Relaxed structures from a DFT study of N on Te's site in Sb2Te3 (R-3m)

They can include metastable forms and reference structures, such as a clean host or a free molecule. Learned potentials proposed many of the starting structures, and made any amorphous part.

A periodic cell (NSb20Te29, charge -1), relaxed in r2SCAN+rVV10:
50
Lattice="10.7161 -3.7122 0 -4.2864 2.4748 -10.3073 0 14.8487 0" pbc="T T T"
Te 4.325 2.411 -10.271
Te -0.045 2.459 -10.278
Te -2.191 6.133 -10.272
Te 2.13 6.156 -10.284
Te -4.273 9.909 -10.301
Te 0.015 9.89 -10.286
Te 4.317 9.967 -10.257
Te -2.157 13.663 -10.25
Sb -0.024 12.348 -8.455
Sb 2.136 1.254 -8.379
Sb 4.259 4.928 -8.407
Sb -2.086 8.627 -8.401
Sb 2.191 8.616 -8.427
Sb 0.001 4.955 -8.31
Sb 6.45 8.667 -8.328
Sb 6.397 1.283 -8.2
Sb 4.269 12.377 -8.183
Sb -2.148 16.135 -8.219
Te 4.278 7.384 -6.656
Te -2.134 11.101 -6.66
Te 2.155 11.156 -6.659
Te 2.142 3.718 -6.645
Te 6.423 3.663 -6.64
Te 0.021 7.448 -6.647
Te -0.1 14.929 -6.639
Te 4.185 0.066 -6.513
Te -2.135 3.774 -6.5
Te 6.383 11.127 -6.535
Te 6.468 -1.284 -3.664
Te 0.019 2.5 -3.702
Te 6.444 6.168 -3.653
Te 8.574 9.843 -3.745
Te 4.309 9.884 -3.664
Te 2.181 13.566 -3.736
Te 4.271 2.438 -3.643
Te 8.595 2.507 -3.628
Te 2.156 6.18 -3.649
Te 0.03 9.942 -3.628
Sb 6.374 1.187 -2.068
Sb 4.252 4.856 -2.013
Sb -0.001 4.957 -1.96
Sb 8.63 5.017 -1.964
Sb 6.44 8.668 -1.991
Sb 2.097 8.753 -1.982
Sb 4.372 12.415 -1.994
Sb 0.012 12.82 -1.855
Sb 8.985 -2.737 -1.826
Sb 1.737 0.991 -1.824
N 0.011 14.829 -1.092
Te 6.459 11.126 0

A periodic cell (NSb20Te29, charge +1), relaxed in r2SCAN+rVV10:
50
Lattice="10.7161 -3.7122 0 -4.2864 2.4748 -10.3073 0 14.8487 0" pbc="T T T"
Te -2.136 6.093 -10.274
Te 2.156 6.139 -10.255
Te 6.429 6.123 -10.291
Te 0.008 9.842 -10.3
Te -2.179 13.551 -10.257
Te 0.065 2.396 -10.246
Te 4.341 2.357 -10.22
Te 4.331 9.885 -10.243
Sb -0.117 12.351 -8.495
Sb 4.241 4.942 -8.354
Sb 2.221 8.692 -8.437
Sb 2.167 1.225 -8.322
Sb -2.082 8.573 -8.316
Sb 6.408 8.56 -8.324
Sb 6.409 1.155 -8.152
Sb 0.044 4.968 -8.244
Sb 4.334 12.307 -8.166
Sb -2.202 16.146 -8.166
Te -2.144 11.012 -6.669
Te 2.221 11.134 -6.659
Te -0.148 14.857 -6.699
Te 6.441 3.557 -6.633
Te 2.133 3.659 -6.595
Te 4.267 7.341 -6.632
Te 0.031 7.432 -6.617
Te 4.248 -0.004 -6.457
Te 6.402 11.057 -6.527
Te -2.039 3.673 -6.407
Te 8.478 9.908 -3.78
Te 2.243 13.62 -3.772
Te 6.264 -1.237 -3.733
Te 2.126 6.093 -3.651
Te 6.439 6.11 -3.665
Te -0.053 2.155 -3.593
Te 4.382 2.449 -3.642
Te 8.659 2.459 -3.615
Te 4.288 9.806 -3.644
Te 0.017 10.178 -3.45
Sb 8.39 -2.409 -1.995
Sb 6.453 1.249 -1.975
Sb 4.255 4.91 -1.99
Sb 8.643 5.025 -1.957
Sb 6.407 8.594 -1.962
Sb 2.039 8.758 -1.969
Sb 4.277 12.311 -1.951
Sb -0.017 13.474 -2.036
Sb 0.019 4.925 -1.948
N 0.067 0.816 -1.847
Sb 2.268 1.165 -1.759
Te 6.418 11.07 -0.024

A periodic cell (NSb20Te29, atomic moments summing to 0.6 μB), relaxed in r2SCAN+rVV10:
50
Lattice="10.7161 -3.7122 0 -4.2864 2.4748 -10.3073 0 14.8487 0" pbc="T T T"
Te 4.312 2.411 -10.274
Te -0.03 2.516 -10.278
Te -4.275 9.866 -10.305
Te -2.069 6.112 -10.237
N -3.261 4.424 -10.062
Sb -0.06 12.312 -8.605
Sb 2.058 1.253 -8.424
Sb 2.183 8.628 -8.416
Sb 6.412 8.692 -8.371
Sb 6.373 1.277 -8.28
Sb 4.274 4.923 -8.281
Sb 4.247 12.352 -8.316
Sb -2.171 16.188 -8.298
Sb 0.039 4.915 -8.238
Sb -2.207 8.653 -8.138
Te 2.153 11.152 -6.755
Te -0.136 14.889 -6.775
Te 4.25 7.446 -6.65
Te 4.156 -0.076 -6.572
Te 2.181 3.66 -6.557
Te 0.041 7.458 -6.592
Te 6.385 11.118 -6.618
Te -2.142 11.173 -6.649
Te -2.098 3.723 -6.519
Te 6.379 3.828 -6.447
Te 2.179 13.546 -3.871
Te 0.028 9.814 -3.76
Te 8.539 9.851 -3.786
Te 6.432 -1.261 -3.729
Te 4.331 2.351 -3.727
Te 2.159 6.102 -3.702
Te 6.494 6.193 -3.721
Te 4.307 9.861 -3.672
Te 8.66 2.429 -3.63
Te 0.214 2.317 -3.507
Sb 4.359 4.81 -2.253
Sb 0.024 12.335 -2.316
Sb 6.397 1.24 -2.051
Sb 4.238 12.415 -2.09
Sb 8.676 -2.566 -2.034
Sb 2.169 8.623 -1.959
Sb 0.035 4.916 -1.877
Sb 8.585 4.908 -1.908
Sb 6.383 8.627 -1.947
Sb 1.075 0.603 -1.316
Te 4.259 7.338 -0.068
Te 2.094 11.144 -0.052
Te 6.441 3.656 -0.014
Te 8.614 7.425 -0.025
Te 6.418 11.152 -0.038

A periodic cell (NSb20Te29, charge -1), relaxed in r2SCAN+rVV10:
50
Lattice="10.7161 -3.7122 0 -4.2864 2.4748 -10.3073 0 14.8487 0" pbc="T T T"
Te -0.027 2.513 -10.251
Te 2.134 13.566 -10.275
Te 4.334 2.498 -10.233
Sb 6.482 8.661 -8.467
Sb 2.145 8.627 -8.405
Sb -2.138 8.65 -8.376
Sb 4.31 12.346 -8.362
Sb -2.198 16.086 -8.413
Sb 2.126 1.238 -8.276
Sb 6.443 1.211 -8.293
Sb -0.017 4.99 -8.284
Sb 4.277 4.988 -8.296
Sb -0.017 12.358 -8.342
Te -2.182 11.135 -6.664
Te 2.128 11.119 -6.669
Te 6.426 11.104 -6.687
Te 4.312 -0.05 -6.586
Te -2.193 3.671 -6.578
Te 2.127 3.742 -6.583
Te 6.424 3.733 -6.614
Te -0.019 7.478 -6.614
Te 4.286 7.484 -6.645
Te -0.042 14.853 -6.64
Te 4.339 2.329 -3.702
Te 8.583 2.33 -3.726
Te -0.066 2.455 -3.699
Te 2.19 6.142 -3.707
Te 6.452 6.134 -3.713
Te 0.022 9.902 -3.71
Te 4.377 9.952 -3.72
Te 8.534 9.956 -3.676
Te 2.204 13.631 -3.705
N 6.434 -1.173 -2.668
Sb 6.438 8.676 -2.067
Sb 4.673 12.638 -2.051
Sb 8.186 -2.193 -2.01
Sb 6.428 0.878 -2.015
Sb 2.087 1.232 -2.048
Sb 0.014 4.933 -2.044
Sb 4.309 4.874 -1.997
Sb 8.572 4.893 -2.038
Sb 2.182 8.71 -2.039
Sb 0.006 12.439 -2.012
Te 0.03 7.415 -0.06
Te 8.588 7.398 -0.07
Te 2.208 11.177 -0.087
Te 10.666 -3.681 -0.048
Te 6.442 3.638 -0.026
Te 2.152 3.687 -0.005
Te 4.283 7.394 -0.042

A periodic cell (NSb20Te29, charge +1), relaxed in r2SCAN+rVV10:
50
Lattice="10.7161 -3.7122 0 -4.2864 2.4748 -10.3073 0 14.8487 0" pbc="T T T"
Te 4.265 2.536 -10.256
Te 2.096 6.128 -10.3
Te -2.171 6.191 -10.295
Te 6.392 6.28 -10.254
Te 6.439 13.594 -10.257
Sb 6.429 1.224 -8.359
Sb 2.077 8.595 -8.445
Sb -2.119 16.095 -8.444
Sb -0.022 4.944 -8.262
Sb -2.179 8.652 -8.32
Sb 0.024 12.315 -8.31
Sb 4.263 12.368 -8.303
Sb 2.123 1.181 -8.24
Sb 4.248 4.954 -8.231
Sb 6.36 8.644 -8.194
Te -2.242 3.724 -6.652
Te 4.248 0.011 -6.58
Te 2.043 3.722 -6.554
Te 6.387 3.725 -6.596
Te -0.038 7.457 -6.642
Te 4.189 7.459 -6.573
Te 2.076 11.142 -6.627
Te -2.2 11.171 -6.601
Te 6.401 11.235 -6.642
Te -0.052 14.874 -6.629
Te -0.567 2.775 -3.79
Te 4.266 2.437 -3.698
Te 8.688 2.583 -3.661
Te 2.116 6.118 -3.685
Te 6.406 6.167 -3.687
Te -0.076 9.881 -3.686
Te 4.213 9.871 -3.691
Te 8.481 9.936 -3.693
Te 2.102 13.597 -3.677
N 8.091 -0.973 -3.327
Sb 7.038 0.624 -2.466
Sb 2.067 8.58 -2.05
Sb 4.326 4.829 -2.008
Sb 6.375 8.642 -1.963
Sb -0.108 12.402 -2.037
Sb 8.589 -2.517 -1.888
Sb 2.363 1.147 -1.925
Sb 8.499 5.008 -1.911
Sb 4.101 12.213 -1.918
Sb 0.075 5.019 -1.835
Te 4.298 0.031 -0.068
Te 2.108 11.141 -0.097
Te 4.23 7.412 -0.015
Te 8.531 7.471 -0.025
Te 6.344 11.163 -0.002

A periodic cell (NSb20Te29, atomic moments summing to 0.5 μB), relaxed in r2SCAN+rVV10:
50
Lattice="10.7161 -3.7122 0 -4.2864 2.4748 -10.3073 0 14.8487 0" pbc="T T T"
Te 4.218 2.511 -10.297
Te 2.061 6.125 -10.28
Te -2.201 6.19 -10.299
Te 4.241 9.924 -10.303
Te 2.053 13.623 -10.295
Te 6.435 13.577 -10.251
Te 6.376 6.257 -10.246
Sb -2.13 16.091 -8.456
Sb 6.401 1.232 -8.36
Sb 2.114 8.585 -8.428
Sb 4.242 5.003 -8.267
Sb -2.184 8.662 -8.285
Sb 6.47 8.723 -8.329
Sb 0.024 12.314 -8.306
Sb 4.269 12.364 -8.279
Sb 2.103 1.201 -8.206
Sb -0.058 4.971 -8.248
Te 4.238 0.014 -6.562
Te -2.295 3.73 -6.641
Te 2.006 3.725 -6.552
Te 6.358 3.715 -6.598
Te -0.053 7.459 -6.614
Te 4.223 7.451 -6.63
Te 2.086 11.13 -6.611
Te -2.213 11.155 -6.597
Te 6.419 11.232 -6.63
Te -0.066 14.863 -6.617
Te -0.553 2.74 -3.803
Te 4.25 2.457 -3.686
Te 8.615 2.538 -3.657
Te 2.104 6.172 -3.657
Te 6.388 6.169 -3.679
Te -0.068 9.872 -3.662
Te 4.259 9.899 -3.674
Te 8.517 9.888 -3.678
Te 2.146 13.586 -3.672
N 8.087 -1.055 -3.375
Sb 6.966 0.499 -2.517
Sb 4.348 12.365 -2.105
Sb 4.284 4.868 -2.008
Sb 2.094 8.639 -1.988
Sb -0.033 12.371 -1.994
Sb 8.567 -2.555 -1.9
Sb 2.355 1.164 -1.919
Sb 0.012 5.013 -1.858
Sb 8.481 4.985 -1.902
Sb 6.381 8.653 -1.947
Te 4.29 0.042 -0.058
Te 2.17 11.172 -0.059
Te 4.224 7.413 0

A periodic cell (NSb38Te56, charge -1), relaxed in r2SCAN+rVV10:
95
Lattice="-4.2864 9.8991 -10.3073 -15.0026 3.7122 0 -4.2864 12.3739 10.3073" pbc="T T T"
Sb -12.864 12.343 -8.352
Sb -17.139 12.358 -8.333
Sb -8.581 12.355 -8.318
Te -4.27 7.432 -6.658
Te -14.999 11.104 -6.675
Te -12.887 14.829 -6.654
Te -10.72 11.117 -6.646
Te -6.403 11.105 -6.644
Te -17.159 14.815 -6.631
Te -8.581 14.822 -6.632
Te -10.684 6.211 -3.634
Te -6.362 6.255 -3.64
Te -12.879 9.918 -3.628
Te -8.513 9.933 -3.629
Te -17.222 9.97 -3.644
Te -6.409 13.493 -3.639
Te -15.096 13.634 -3.634
Te -10.744 13.602 -3.627
Te -17.17 17.214 -3.645
Te -12.86 17.311 -3.635
Te -8.558 17.287 -3.621
N -4.28 9.933 -2.645
Sb -12.836 4.972 -1.953
Sb -8.5 5.007 -1.974
Sb -4.27 4.966 -1.994
Sb -15.053 8.736 -1.968
Sb -10.664 8.699 -1.96
Sb -6.04 8.914 -1.98
Sb -12.935 12.394 -1.956
Sb -8.582 12.374 -1.986
Sb -17.532 12.631 -1.973
Sb -19.29 15.687 -1.979
Sb -6.39 16.008 -1.952
Sb -15.001 16.075 -1.989
Sb -17.153 19.713 -1.962
Sb -8.55 19.781 -1.954
Sb -10.704 16.078 -1.945
Sb -12.85 19.797 -1.943
Te -10.691 3.696 -0.026
Te -6.421 3.698 0.02
Te -2.14 3.708 0.024
Te -12.879 7.447 -0.026
Te -8.516 7.464 -0.013
Te -10.746 11.144 0.012
Te -15.084 11.181 0.009
Te -12.87 14.839 0.03
Te -8.575 14.842 0.036
Te -19.28 18.457 0.005
Te -15.004 18.543 0.034
Te -10.709 18.543 0.018
Te -21.425 22.226 -0.007
Te -17.14 22.225 -0.003
Te -12.856 22.257 0.015
Te -23.557 25.975 -0.003
Te -4.286 7.384 0.085
Te -6.475 11.164 0.089
Te -17.118 14.865 0.099
Sb -10.706 6.201 1.918
Sb -12.915 9.906 1.92
Sb -19.299 20.976 1.927
Sb -15.002 6.156 1.982
Sb -6.463 6.156 2.005
Sb -17.135 9.87 1.999
Sb -8.633 9.883 2.007
Sb -4.313 9.884 2.029
Sb -15.005 13.581 2.007
Sb -10.736 13.6 1.988
Sb -6.439 13.627 2.016
Sb -17.16 17.333 2.017
Sb -12.876 17.297 1.993
Sb -8.588 17.299 1.981
Sb -15.001 21.01 1.973
Sb -10.716 21.016 1.972
Te -10.758 8.644 3.648
Te -14.986 8.632 3.671
Te -6.46 8.649 3.691
Te -12.857 12.339 3.678
Te -17.146 12.353 3.693
Te -8.597 12.373 3.686
Te -19.296 16.088 3.703
Te -14.99 16.083 3.696
Te -10.713 16.074 3.676
Te -6.423 16.097 3.681
Te -17.148 19.814 3.676
Te -12.841 19.791 3.666
Te -14.995 11.085 6.675
Te -10.717 11.108 6.681
Te -6.429 11.127 6.682
Te -17.139 14.839 6.678
Te -12.846 14.848 6.676
Te -8.569 14.843 6.669
Te -19.292 18.582 6.684
Sb -14.974 13.602 8.35
Sb -10.704 13.602 8.351
Sb -6.407 13.62 8.359

A periodic cell (NSb38Te56, charge -1), relaxed in r2SCAN+rVV10:
95
Lattice="-4.2864 9.8991 -10.3073 -15.0026 3.7122 0 -4.2864 12.3739 10.3073" pbc="T T T"
Sb -12.854 12.349 -8.334
Sb -17.128 12.364 -8.323
Sb -8.571 12.364 -8.294
Te -4.272 7.458 -6.613
Te -15.006 11.11 -6.635
Te -10.723 11.124 -6.608
Te -6.388 11.106 -6.606
Te -17.156 14.821 -6.641
Te -12.895 14.825 -6.617
Te -8.588 14.823 -6.587
Te -10.681 6.211 -3.676
Te -6.356 6.248 -3.68
Te -12.88 9.919 -3.661
Te -8.502 9.922 -3.673
Te -17.208 9.965 -3.678
Te -6.409 13.503 -3.68
Te -15.092 13.629 -3.672
Te -10.747 13.601 -3.665
Te -17.162 17.214 -3.677
Te -12.854 17.309 -3.671
Te -8.563 17.283 -3.66
N -4.289 9.916 -2.665
Sb -12.842 4.967 -1.973
Sb -8.51 5.01 -1.986
Sb -4.279 4.963 -2.017
Sb -15.056 8.725 -1.983
Sb -10.664 8.69 -1.974
Sb -6.046 8.898 -2.004
Sb -12.944 12.387 -1.97
Sb -8.584 12.362 -2.021
Sb -17.539 12.612 -1.999
Sb -19.296 15.67 -2.003
Sb -6.402 16.003 -1.967
Sb -15.006 16.068 -2.011
Sb -10.713 16.071 -1.956
Sb -17.164 19.706 -1.976
Sb -12.86 19.791 -1.96
Sb -8.558 19.775 -1.972
Te -10.686 3.706 -0.028
Te -6.419 3.699 0.024
Te -2.147 3.711 0.02
Te -12.862 7.446 -0.025
Te -8.524 7.46 -0.002
Te -10.746 11.145 0.013
Te -15.086 11.173 0.014
Te -12.868 14.839 0.039
Te -8.576 14.842 0.041
Te -19.286 18.462 0.009
Te -15.003 18.545 0.038
Te -10.709 18.545 0.017
Te -21.427 22.224 -0.012
Te -17.143 22.227 -0.003
Te -12.858 22.261 0.012
Te -4.298 7.387 0.084
Te -6.473 11.15 0.083
Te -17.117 14.862 0.094
Sb -10.697 6.207 1.937
Sb -12.906 9.915 1.938
Sb -19.293 20.987 1.947
Sb -14.997 6.168 1.986
Sb -6.464 6.161 2.021
Sb -17.133 9.876 2.02
Sb -8.623 9.88 2.02
Sb -14.997 13.586 2.025
Sb -10.728 13.61 2.008
Sb -6.432 13.628 2.03
Sb -17.154 17.341 2.034
Sb -12.867 17.306 2.011
Sb -8.578 17.309 2.003
Sb -14.994 21.017 1.992
Sb -10.703 21.026 1.992
Sb -4.302 9.89 2.05
Te -14.998 8.631 3.707
Te -10.761 8.637 3.685
Te -6.464 8.645 3.729
Te -12.86 12.345 3.717
Te -17.145 12.353 3.738
Te -8.592 12.369 3.72
Te -19.297 16.093 3.742
Te -14.992 16.087 3.73
Te -10.717 16.082 3.719
Te -6.425 16.096 3.718
Te -17.149 19.816 3.716
Te -12.841 19.8 3.707
Te -14.996 11.081 6.642
Te -10.721 11.105 6.648
Te -6.428 11.126 6.646
Te -17.134 14.838 6.637
Te -12.843 14.848 6.639
Te -8.57 14.84 6.632
Te -19.29 18.579 6.645
Sb -14.984 13.6 8.333
Sb -10.714 13.6 8.335
Sb -6.416 13.616 8.345
Te -19.272 16.08 10.295

A periodic cell (NSb20Te29, charge -1), relaxed in HSE06:
50
Lattice="10.7161 -3.7122 0 -4.2864 2.4748 -10.3073 0 14.8487 0" pbc="T T T"
Te -0.03 2.502 -10.26
Te 4.333 2.487 -10.251
Te -2.128 6.165 -10.296
Te 2.126 13.57 -10.301
Sb 6.49 8.645 -8.506
Sb -2.122 8.648 -8.403
Sb 2.156 8.627 -8.421
Sb 4.314 12.347 -8.355
Sb -2.216 16.085 -8.421
Sb 2.114 1.243 -8.284
Sb 6.449 1.21 -8.287
Sb -0.007 5.016 -8.304
Sb 4.281 4.998 -8.285
Sb -0.024 12.351 -8.332
Te 0 7.466 -6.654
Te 4.297 7.46 -6.679
Te -2.165 11.131 -6.701
Te 2.129 11.111 -6.699
Te 6.416 11.108 -6.733
Te -0.045 14.852 -6.673
Te 4.298 -0.045 -6.625
Te -2.179 3.681 -6.628
Te 2.135 3.734 -6.621
Te 6.432 3.72 -6.648
Te 4.329 2.331 -3.665
Te 8.586 2.342 -3.686
Te -0.059 2.474 -3.676
Te 2.199 6.144 -3.674
Te 6.46 6.109 -3.685
Te 0.034 9.889 -3.673
Te 4.37 9.923 -3.695
Te 8.542 9.925 -3.66
Te 2.176 13.65 -3.673
N 6.416 -1.158 -2.638
Sb 2.076 1.244 -2.07
Sb 0.018 4.942 -2.07
Sb 6.44 8.672 -2.107
Sb 8.148 -2.16 -1.955
Sb 6.412 0.873 -1.985
Sb 4.303 4.877 -1.968
Sb 8.581 4.908 -2.016
Sb 2.183 8.716 -2.026
Sb -0.011 12.456 -2.01
Sb 4.68 12.664 -1.999
Te 8.594 7.391 -0.057
Te 2.198 11.166 -0.073
Te 10.666 -3.69 -0.041
Te 6.448 3.641 -0.011
Te 0.035 7.413 -0.039
Te 4.292 7.384 -0.028

A periodic cell (NSb20Te29, net moment 1 μB), relaxed in HSE06:
50
Lattice="10.7161 -3.7122 0 -4.2864 2.4748 -10.3073 0 14.8487 0" pbc="T T T"
Te -2.133 6.166 -10.294
Te 2.139 13.572 -10.287
Te -0.033 2.501 -10.249
Te 4.329 2.489 -10.242
Sb 6.483 8.646 -8.494
Sb 2.147 8.63 -8.389
Sb -2.133 8.653 -8.382
Sb -2.208 16.074 -8.379
Sb 2.123 1.233 -8.271
Sb 6.435 1.203 -8.279
Sb -0.008 5.008 -8.291
Sb 4.27 5.003 -8.262
Sb -0.027 12.346 -8.317
Sb 4.318 12.342 -8.333
Te 4.294 7.465 -6.65
Te -2.164 11.127 -6.683
Te 2.136 11.125 -6.678
Te 6.424 11.088 -6.722
Te -0.037 14.846 -6.652
Te 4.299 -0.032 -6.613
Te -2.178 3.69 -6.605
Te 6.414 3.726 -6.622
Te 2.133 3.752 -6.595
Te -0.014 7.473 -6.633
Te 4.322 2.338 -3.679
Te 8.584 2.349 -3.7
Te -0.057 2.487 -3.674
Te 6.459 6.098 -3.701
Te 2.202 6.155 -3.698
Te 0.036 9.887 -3.682
Te 4.373 9.917 -3.702
Te 8.541 9.928 -3.667
Te 2.179 13.662 -3.675
N 6.419 -1.163 -2.649
Sb 2.079 1.249 -2.058
Sb 0.038 4.957 -2.088
Sb 6.453 8.665 -2.118
Sb 8.154 -2.165 -1.953
Sb 6.412 0.857 -1.987
Sb 4.316 4.86 -1.979
Sb 8.598 4.899 -2.027
Sb 2.192 8.713 -2.026
Sb -0.003 12.461 -2.015
Sb 4.686 12.665 -2.005
Te 2.178 11.162 -0.053
Te 10.673 -3.687 -0.035
Te 6.433 3.65 -0.003
Te 0.03 7.42 -0.041
Te 4.287 7.38 -0.019
Te 8.593 7.401 -0.039

A periodic cell (NSb20Te29, charge +1), relaxed in HSE06:
50
Lattice="10.7161 -3.7122 0 -4.2864 2.4748 -10.3073 0 14.8487 0" pbc="T T T"
Te 4.261 2.537 -10.275
Te -2.186 6.208 -10.299
Te 2.079 6.167 -10.296
Te 6.394 6.282 -10.255
Te -0.057 9.9 -10.305
Te 6.435 13.581 -10.238
Sb 2.071 8.592 -8.464
Sb 6.45 1.207 -8.374
Sb -2.115 16.115 -8.446
Sb -0.019 4.953 -8.276
Sb 4.255 4.959 -8.263
Sb -2.178 8.652 -8.328
Sb 0.05 12.306 -8.313
Sb 4.268 12.359 -8.297
Sb 2.113 1.169 -8.235
Sb 6.364 8.614 -8.195
Te -2.228 3.747 -6.676
Te -0.044 7.456 -6.668
Te 6.401 11.208 -6.699
Te -0.044 14.872 -6.658
Te 4.227 0.028 -6.628
Te 2.051 3.748 -6.6
Te 6.368 3.731 -6.65
Te 4.207 7.454 -6.618
Te 2.077 11.145 -6.642
Te -2.191 11.17 -6.626
Te -0.567 2.801 -3.763
Te 4.23 2.466 -3.668
Te 2.105 6.142 -3.656
Te 4.202 9.849 -3.653
Te -0.082 9.878 -3.652
Te 8.489 9.913 -3.657
Te 8.699 2.564 -3.646
Te 6.406 6.17 -3.645
Te 2.109 13.591 -3.646
N 8.105 -0.993 -3.316
Sb 7.088 0.592 -2.453
Sb 4.312 4.838 -2.002
Sb 2.05 8.584 -2.04
Sb -0.102 12.395 -2.028
Sb 8.597 -2.524 -1.887
Sb 2.385 1.135 -1.897
Sb 8.496 5.011 -1.891
Sb 6.372 8.634 -1.936
Sb 4.058 12.181 -1.894
Sb 0.069 5.029 -1.827
Te 4.285 0.036 -0.063
Te 2.111 11.161 -0.097
Te 8.531 7.468 -0.026
Te 6.349 11.168 -0.007

A periodic cell (NSb20Te29, net moment 1 μB), relaxed in HSE06:
50
Lattice="10.7161 -3.7122 0 -4.2864 2.4748 -10.3073 0 14.8487 0" pbc="T T T"
Te -2.211 6.201 -10.3
Te 2.049 6.16 -10.269
Te -0.065 9.903 -10.294
Te 6.368 6.26 -10.246
Te 6.432 13.567 -10.23
Sb -2.13 16.095 -8.468
Sb 6.43 1.223 -8.369
Sb 2.119 8.574 -8.439
Sb 6.489 8.712 -8.356
Sb -0.054 4.969 -8.266
Sb 4.255 5.018 -8.281
Sb -2.18 8.664 -8.295
Sb 0.052 12.307 -8.315
Sb 4.269 12.358 -8.285
Sb 2.089 1.195 -8.206
Te -2.286 3.752 -6.668
Te 4.229 7.439 -6.677
Te 6.407 11.212 -6.692
Te -0.06 14.865 -6.652
Te 4.208 0.034 -6.619
Te 2.002 3.737 -6.598
Te 6.347 3.726 -6.644
Te -0.066 7.449 -6.65
Te 2.085 11.142 -6.635
Te -2.206 11.165 -6.637
Te -0.559 2.773 -3.781
Te 4.214 2.484 -3.654
Te 8.641 2.52 -3.637
Te 2.093 6.194 -3.614
Te 6.388 6.171 -3.633
Te -0.072 9.868 -3.616
Te 4.239 9.888 -3.635
Te 8.524 9.865 -3.636
Te 2.15 13.575 -3.638
N 8.107 -1.07 -3.363
Sb 7.031 0.477 -2.497
Sb 4.302 12.329 -2.088
Sb 4.272 4.873 -2
Sb 2.089 8.64 -1.97
Sb -0.021 12.362 -1.976
Sb 8.576 -2.562 -1.901
Sb 2.381 1.148 -1.882
Sb 8.478 4.988 -1.882
Sb 6.38 8.657 -1.924
Sb 0.017 5.02 -1.842
Te 4.275 0.032 -0.061
Te 8.502 0.04 -0.015
Te 8.521 7.443 -0.002
Te 2.151 11.177 -0.033
Te 6.341 11.156 0

A periodic cell (NSb20Te29, charge -1), relaxed in DD-RSH-CAM:
50
Lattice="10.7161 -3.7122 0 -4.2864 2.4748 -10.3073 0 14.8487 0" pbc="T T T"
Te 2.138 13.567 -10.279
Te -0.031 2.508 -10.243
Te 4.34 2.495 -10.233
Sb 6.484 8.644 -8.471
Sb -2.137 8.645 -8.378
Sb 2.146 8.62 -8.405
Sb 4.309 12.35 -8.355
Sb -2.191 16.088 -8.409
Sb 2.115 1.242 -8.281
Sb 6.445 1.21 -8.287
Sb -0.001 4.993 -8.291
Sb 4.28 4.988 -8.296
Sb -0.011 12.364 -8.342
Te 4.283 7.478 -6.658
Te -2.173 11.133 -6.682
Te 2.123 11.112 -6.686
Te 6.425 11.091 -6.737
Te 4.29 -0.035 -6.612
Te -2.17 3.691 -6.614
Te 2.132 3.744 -6.586
Te 6.419 3.729 -6.623
Te -0.018 7.472 -6.625
Te -0.046 14.853 -6.641
Te 4.346 2.325 -3.695
Te 8.57 2.332 -3.714
Te -0.064 2.458 -3.682
Te 2.192 6.142 -3.702
Te 6.45 6.122 -3.708
Te 0.02 9.892 -3.695
Te 4.378 9.951 -3.708
Te 8.538 9.96 -3.665
Te 2.207 13.637 -3.699
N 6.428 -1.17 -2.663
Sb 6.438 8.674 -2.074
Sb 8.173 -2.182 -2
Sb 6.42 0.867 -2.004
Sb 2.092 1.234 -2.046
Sb 0.013 4.945 -2.045
Sb 4.305 4.873 -1.991
Sb 8.566 4.895 -2.029
Sb 2.177 8.711 -2.036
Sb 0.004 12.44 -2.017
Sb 4.678 12.65 -2.039
Te 0.031 7.42 -0.053
Te 8.591 7.399 -0.062
Te 2.2 11.179 -0.081
Te 10.672 -3.686 -0.04
Te 6.441 3.634 -0.02
Te 2.154 3.688 0.001
Te 4.285 7.394 -0.036

A periodic cell (NSb20Te29, net moment 1 μB), relaxed in DD-RSH-CAM:
50
Lattice="10.7161 -3.7122 0 -4.2864 2.4748 -10.3073 0 14.8487 0" pbc="T T T"
Te -2.135 6.166 -10.306
Te 2.138 13.561 -10.272
Te -0.042 2.514 -10.238
Te 4.33 2.503 -10.219
Sb 6.478 8.649 -8.482
Sb -2.138 8.649 -8.364
Sb 2.141 8.632 -8.383
Sb -2.2 16.076 -8.377
Sb 2.126 1.237 -8.27
Sb 6.433 1.213 -8.279
Sb -0.014 4.999 -8.276
Sb 4.269 4.997 -8.261
Sb 4.312 12.341 -8.335
Sb -0.025 12.355 -8.315
Te -2.179 11.129 -6.66
Te 2.133 11.124 -6.654
Te 6.426 11.069 -6.694
Te 4.3 -0.037 -6.585
Te -2.181 3.689 -6.573
Te 6.417 3.735 -6.595
Te 2.124 3.761 -6.566
Te -0.018 7.485 -6.6
Te 4.294 7.489 -6.629
Te -0.039 14.854 -6.622
Te 4.331 2.328 -3.705
Te 8.575 2.333 -3.729
Te -0.07 2.458 -3.7
Te 2.199 6.147 -3.729
Te 6.459 6.11 -3.734
Te 0.032 9.891 -3.716
Te 4.377 9.946 -3.72
Te 8.541 9.958 -3.675
Te 2.204 13.645 -3.7
N 6.429 -1.166 -2.642
Sb 0.031 4.94 -2.079
Sb 6.449 8.664 -2.096
Sb 8.176 -2.18 -1.972
Sb 6.422 0.865 -1.998
Sb 2.085 1.241 -2.049
Sb 4.32 4.865 -2.002
Sb 8.591 4.892 -2.045
Sb 2.194 8.708 -2.041
Sb 0.007 12.451 -2.022
Sb 4.676 12.651 -2.025
Te 0.03 7.406 -0.057
Te 8.59 7.402 -0.058
Te 2.196 11.169 -0.07
Te 10.668 -3.677 -0.04
Te 6.439 3.644 -0.009
Te 4.287 7.39 -0.028
